Relaxed structures: Ru2NiAl3

In Ru2NiAl3, every Ru atom was replaced by Cu or Pt. Each began in the structure of Ru2NiAl3, and the atoms and the lattice relaxed within its symmetry.

Ru2NiAl3 (P4/mmm), relaxed in LDA (GPAW):
{"group": "P4/mmm", "cell": {"a": 2.948, "c": 8.611}, "sites": [["Al", "1d", 0.5, 0.5, 0.5], ["Al", "2h", 0.5, 0.5, 0.1631], ["Ni", "1a", 0, 0, 0], ["Ru", "2g", 0, 0, 0.3256]]}

Ru2NiAl3 (P4/mmm), relaxed in optPBE-vdW (VASP):
{"group": "P4/mmm", "cell": {"a": 3.008, "c": 8.763}, "sites": [["Al", "1d", 0.5, 0.5, 0.5], ["Al", "2h", 0.5, 0.5, 0.1651], ["Ni", "1a", 0, 0, 0], ["Ru", "2g", 0, 0, 0.3258]]}

Cu2NiAl3 (P4/mmm), relaxed in r2SCAN (VASP):
{"group": "P4/mmm", "cell": {"a": 2.949, "c": 8.592}, "sites": [["Al", "1d", 0.5, 0.5, 0.5], ["Al", "2h", 0.5, 0.5, 0.158], ["Cu", "2g", 0, 0, 0.3304], ["Ni", "1a", 0, 0, 0]]}

Cu2NiAl3 (P4/mmm), relaxed in LDA (GPAW):
{"group": "P4/mmm", "cell": {"a": 2.924, "c": 8.477}, "sites": [["Al", "1d", 0.5, 0.5, 0.5], ["Al", "2h", 0.5, 0.5, 0.1583], ["Cu", "2g", 0, 0, 0.3307], ["Ni", "1a", 0, 0, 0]]}

Cu2NiAl3 (P4/mmm), relaxed in optPBE-vdW (VASP):
{"group": "P4/mmm", "cell": {"a": 3.006, "c": 8.634}, "sites": [["Al", "1d", 0.5, 0.5, 0.5], ["Al", "2h", 0.5, 0.5, 0.1579], ["Cu", "2g", 0, 0, 0.3307], ["Ni", "1a", 0, 0, 0]]}

Pt2NiAl3 (P4/mmm), relaxed in PBEsol (VASP):
{"group": "P4/mmm", "cell": {"a": 2.984, "c": 9.081}, "sites": [["Al", "1d", 0.5, 0.5, 0.5], ["Al", "2h", 0.5, 0.5, 0.1502], ["Ni", "1a", 0, 0, 0], ["Pt", "2g", 0, 0, 0.3251]]}

Pt2NiAl3 (P4/mmm), relaxed in LDA (GPAW):
{"group": "P4/mmm", "cell": {"a": 2.955, "c": 9.061}, "sites": [["Al", "1d", 0.5, 0.5, 0.5], ["Al", "2h", 0.5, 0.5, 0.1489], ["Ni", "1a", 0, 0, 0], ["Pt", "2g", 0, 0, 0.3244]]}

Pt2NiAl3 (P4/mmm), relaxed in optPBE-vdW (VASP):
{"group": "P4/mmm", "cell": {"a": 3.056, "c": 9.004}, "sites": [["Al", "1d", 0.5, 0.5, 0.5], ["Al", "2h", 0.5, 0.5, 0.1515], ["Ni", "1a", 0, 0, 0], ["Pt", "2g", 0, 0, 0.3262]]}

Cu2NiAl3 (P4/mmm), held on the lattice of Ru2NiAl3, relaxed in r2SCAN (VASP):
{"group": "P4/mmm", "cell": {"a": 2.977, "c": 8.683}, "sites": [["Al", "1d", 0.5, 0.5, 0.5], ["Al", "2h", 0.5, 0.5, 0.1574], ["Cu", "2g", 0, 0, 0.3301], ["Ni", "1a", 0, 0, 0]]}

Cu2NiAl3 (P4/mmm), held on the lattice of Ru2NiAl3, relaxed in PBEsol (VASP):
{"group": "P4/mmm", "cell": {"a": 2.97, "c": 8.68}, "sites": [["Al", "1d", 0.5, 0.5, 0.5], ["Al", "2h", 0.5, 0.5, 0.1576], ["Cu", "2g", 0, 0, 0.3303], ["Ni", "1a", 0, 0, 0]]}

Cu2NiAl3 (P4/mmm), held on the lattice of Ru2NiAl3, relaxed in LDA (GPAW):
{"group": "P4/mmm", "cell": {"a": 2.948, "c": 8.611}, "sites": [["Al", "1d", 0.5, 0.5, 0.5], ["Al", "2h", 0.5, 0.5, 0.1575], ["Cu", "2g", 0, 0, 0.3303], ["Ni", "1a", 0, 0, 0]]}

Cu2NiAl3 (P4/mmm), held on the lattice of Ru2NiAl3, relaxed in optPBE-vdW (VASP):
{"group": "P4/mmm", "cell": {"a": 3.008, "c": 8.763}, "sites": [["Al", "1d", 0.5, 0.5, 0.5], ["Al", "2h", 0.5, 0.5, 0.1572], ["Cu", "2g", 0, 0, 0.3305], ["Ni", "1a", 0, 0, 0]]}
